Relaxed structures: ScN

Films of ScN with (110) faces were cut to different thicknesses. Each has the bulk's composition, and bare surfaces. The in-plane lattice was held at the bulk's, and all atoms relaxed.

The (110) surface of ScN (Fm-3m), 4.7 Å film, relaxed in PBEsol (GPAW):
6
Lattice="3.1569 0 0 0 4.4645 0 0 0 16.1626" pbc="T T F"
N 1.578 0 6.565
Sc 1.578 2.232 6.594
Sc 0 0 8.081
N 0 2.232 8.081
N 1.578 0 9.598
Sc 1.578 2.232 9.569

The (110) surface of ScN (Fm-3m), 6.3 Å film, relaxed in PBEsol (GPAW):
8
Lattice="3.1569 0 0 0 4.4645 0 0 0 17.744" pbc="T T F"
N 1.578 0 6.631
Sc 1.578 2.232 6.632
Sc 0 0 7.969
N 0 2.232 7.963
N 1.578 0 9.781
Sc 1.578 2.232 9.775
Sc 0 0 11.112
N 0 2.232 11.113

The (110) surface of ScN (Fm-3m), 7.9 Å film, relaxed in PBEsol (GPAW):
10
Lattice="3.1569 0 0 0 4.4645 0 0 0 19.3253" pbc="T T F"
N 1.578 0 6.592
Sc 1.578 2.232 6.615
Sc 0 0 8.023
N 0 2.232 8.023
N 1.578 0 9.663
Sc 1.578 2.232 9.663
Sc 0 0 11.302
N 0 2.232 11.303
N 1.578 0 12.733
Sc 1.578 2.232 12.71

The (110) surface of ScN (Fm-3m), 9.5 Å film, relaxed in PBEsol (GPAW):
12
Lattice="3.1569 0 0 0 4.4645 0 0 0 20.9066" pbc="T T F"
N 1.578 0 6.62
Sc 1.578 2.232 6.627
Sc 0 0 7.995
N 0 2.232 7.987
N 1.578 0 9.73
Sc 1.578 2.232 9.72
Sc 0 0 11.187
N 0 2.232 11.177
N 1.578 0 12.919
Sc 1.578 2.232 12.912
Sc 0 0 14.279
N 0 2.232 14.287
